Relaxed structures: Co3Pd2

Films of Co3Pd2 with (001) faces were cut to different thicknesses. Each has the bulk's composition, and bare surfaces. Indices refer to the conventional cell of the ordered crystal (C2/m). On the cubic axes of the simpler crystal in which Co and Pd aren't told apart, (001) is of the type {210}. The in-plane lattice was held at the bulk's, and all atoms relaxed.

The (001) surface of Co3Pd2 (C2/m), 4.1 Å film, spin-polarized, relaxed in PBEsol (VASP):
5
Lattice="3.6553 0 0 -1.8277 4.0877 0 0 0 16.1851" pbc="T T F"
Pd 1.828 1.292 6.483
Co 1.828 3.71 7.461
Co 0 2.012 8.093
Co 1.828 0.313 8.725
Pd 1.828 2.731 9.702

The (001) surface of Co3Pd2 (C2/m), 8.2 Å film, spin-polarized, relaxed in PBEsol (VASP):
10
Lattice="3.6553 0 0 -1.8277 4.0877 0 0 0 20.2789" pbc="T T F"
Pd 1.828 1.271 6.506
Co 1.828 3.733 7.414
Co 0 2.042 8.081
Co 1.828 0.317 8.802
Pd 1.828 2.799 9.699
Pd 0 1.16 10.58
Co 0 3.641 11.477
Co 1.828 1.917 12.198
Co 0 0.225 12.865
Pd 0 2.688 13.773

The (001) surface of Co3Pd2 (C2/m), 12.3 Å film, spin-polarized, relaxed in PBEsol (VASP):
15
Lattice="3.6553 0 0 -1.8277 4.0877 0 0 0 24.3727" pbc="T T F"
Pd 1.828 1.273 6.499
Co 1.828 3.737 7.413
Co 0 2.053 8.065
Co 1.828 0.324 8.807
Pd 1.828 2.805 9.696
Pd 0 1.165 10.592
Co 0 3.648 11.442
Co 1.828 1.947 12.186
Co 0 0.246 12.931
Pd 0 2.728 13.781
Pd 1.828 1.089 14.676
Co 1.828 3.569 15.566
Co 0 1.841 16.308
Co 1.828 0.157 16.959
Pd 1.828 2.621 17.873
